Tetragonal Ta4VTi5 from first principles

Ta4VTi5 was built from Ta4VMn5 (P4/mmm) by replacing Mn by Ti.

Our DFT code relaxed the cell in r2SCAN, with our DFT code's soft PAW datasets, plane waves to 500 eV, Gaussian smearing of 0.1 eV. That geometry also served for the hybrid HSE06 (our DFT code). A copy was also relaxed with PBEsol (our DFT code).

Computing times, on virtual CPUs of a shared AMD EPYC server
Method | k-points | One run
r2SCAN (our DFT code) | 10×10×2 | 66 s on 1 CPU
r2SCAN (VASP) | 10×10×2 | not given
PBEsol (our DFT code) | 10×10×2 | 43 s on 1 CPU
r2SCAN+rVV10 (our DFT code) | 10×10×2 | 42 s on 1 CPU
HSE06 (our DFT code) | 10×10×2 | 58 s on 6 CPUs
One run is the wall time to compute the 10-atom cell from scratch, at fixed geometry with those k-points, plus any analysis of its bands, orbitals and charges, which differs between methods.

A machine-learned potential finds that this structure, once disturbed, distorts and gains at least 18 meV per atom. HSE06 tends to make a metal's bands too wide and its moments too large, so a GGA is often nearer to measurement. The density of states is a broadened average over interpolated bands, and can be 20% or more from the value at the Fermi level itself.

data_Ta4VTi5
_symmetry_space_group_name_H-M 'P4/mmm'
_symmetry_Int_Tables_number 123
_cell_length_a 3.202
_cell_length_b 3.202
_cell_length_c 16.519
_cell_angle_alpha 90
_cell_angle_beta 90
_cell_angle_gamma 90
loop_
_atom_site_label
_atom_site_fract_x
_atom_site_fract_y
_atom_site_fract_z
V1 0 0 0
Ti1 0.5 0.5 0.5
Ti2 0.5 0.5 0.0874
Ti3 0.5 0.5 0.2955
Ta1 0 0 0.1921
Ta2 0 0 0.3984

At 0 K, PBEsol finds no imaginary vibration at the zone centre, though the machine-learned potential MACE-MPA-0 finds it unstable, with imaginary vibration in a supercell of 40 atoms (down to 40i cm⁻¹). In r2SCAN it is unstable against its elements.

Property | Method and value
Formation energy (eV/atom) | r2SCAN gives 0.137, PBEsol gives 0.109
Volume per atom (Å³) | r2SCAN gives 16.94, PBEsol gives 16.42
Bulk modulus (GPa) | PBEsol gives 156
Density of states at E_F (states/eV per atom) | r2SCAN gives 1.89, HSE06 gives 1.53, PBEsol gives 1.90
Shear modulus (GPa) | PBEsol gives 24
Debye temperature from elasticity (K) | PBEsol gives 204

It has no band gap in r2SCAN, and the states at the Fermi level are mainly Ti d and Ta d. It has none in HSE06 either.